Relaxed structures: CaMgSi

Films of CaMgSi with (010) faces were cut to different thicknesses. Each has the bulk's composition, and bare surfaces. The in-plane lattice was held at the bulk's, and all atoms relaxed.

The (010) surface of CaMgSi (Pnma), 4.4 Å film, relaxed in PBEsol (VASP):
12
Lattice="8.2262 0 0 0 7.3908 0 0 0 15.2031" pbc="T T F"
Ca 1.367 0.253 6.506
Mg 4.926 0.871 6.527
Ca 2.746 3.948 6.506
Mg 7.413 4.566 6.527
Si 7.309 1.966 6.89
Si 5.03 5.662 6.89
Si 3.196 1.729 8.313
Si 0.917 5.424 8.313
Mg 0.813 2.824 8.676
Ca 5.48 3.443 8.697
Mg 3.3 6.52 8.676
Ca 6.859 7.138 8.697

The (010) surface of CaMgSi (Pnma), 6.6 Å film, relaxed in PBEsol (VASP):
18
Lattice="8.2262 0 0 0 7.3908 0 0 0 17.4062" pbc="T T F"
Mg 5.21 0.979 6.263
Mg 7.129 4.674 6.263
Si 7.66 2.077 6.356
Si 4.679 5.772 6.356
Ca 1.697 0.138 6.613
Ca 2.416 3.833 6.613
Si 3.314 1.691 8.703
Mg 0.471 2.625 8.703
Ca 5.557 3.59 8.703
Si 0.799 5.386 8.703
Mg 3.642 6.32 8.703
Ca 6.783 7.286 8.703
Ca 1.697 0.138 10.793
Ca 2.416 3.833 10.793
Mg 5.21 0.979 11.143
Si 7.66 2.077 11.05
Mg 7.129 4.674 11.143
Si 4.679 5.772 11.05

The (010) surface of CaMgSi (Pnma), 8.8 Å film, relaxed in PBEsol (VASP):
24
Lattice="8.2262 0 0 0 7.3908 0 0 0 19.6093" pbc="T T F"
Mg 5.056 0.931 6.428
Mg 7.283 4.627 6.428
Si 7.536 1.99 6.548
Si 4.803 5.686 6.548
Ca 1.6 0.104 6.633
Ca 2.514 3.799 6.633
Si 3.245 1.677 8.58
Si 0.868 5.373 8.58
Ca 5.574 3.547 8.717
Ca 6.765 7.242 8.717
Mg 0.544 2.612 8.774
Mg 3.569 6.307 8.774
Mg 4.657 1.084 10.836
Mg 7.682 4.779 10.836
Ca 1.461 0.149 10.892
Ca 2.652 3.844 10.892
Si 7.358 2.018 11.029
Si 4.981 5.714 11.029
Ca 5.713 3.591 12.976
Ca 6.627 7.287 12.976
Si 3.423 1.705 13.061
Si 0.69 5.401 13.061
Mg 0.943 2.764 13.181
Mg 3.17 6.46 13.181

The (010) surface of CaMgSi (Pnma), 11.0 Å film, relaxed in PBEsol (VASP):
30
Lattice="8.2262 0 0 0 7.3908 0 0 0 21.8123" pbc="T T F"
Mg 5.136 0.96 6.329
Mg 7.203 4.655 6.329
Si 7.6 2.048 6.457
Si 4.739 5.743 6.457
Ca 1.647 0.12 6.631
Ca 2.466 3.816 6.631
Si 3.234 1.71 8.642
Si 0.879 5.405 8.642
Mg 0.514 2.638 8.749
Ca 5.579 3.575 8.708
Mg 3.599 6.333 8.749
Ca 6.76 7.271 8.708
Ca 1.492 0.174 10.906
Mg 4.682 1.084 10.906
Si 7.283 2.018 10.906
Ca 2.621 3.869 10.906
Mg 7.658 4.779 10.906
Si 5.057 5.713 10.906
Mg 0.514 2.638 13.063
Ca 5.579 3.575 13.104
Mg 3.599 6.333 13.063
Ca 6.76 7.271 13.104
Si 3.234 1.71 13.17
Si 0.879 5.405 13.17
Ca 1.647 0.12 15.181
Ca 2.466 3.816 15.181
Si 7.6 2.048 15.355
Si 4.739 5.743 15.355
Mg 5.136 0.96 15.483
Mg 7.203 4.655 15.483
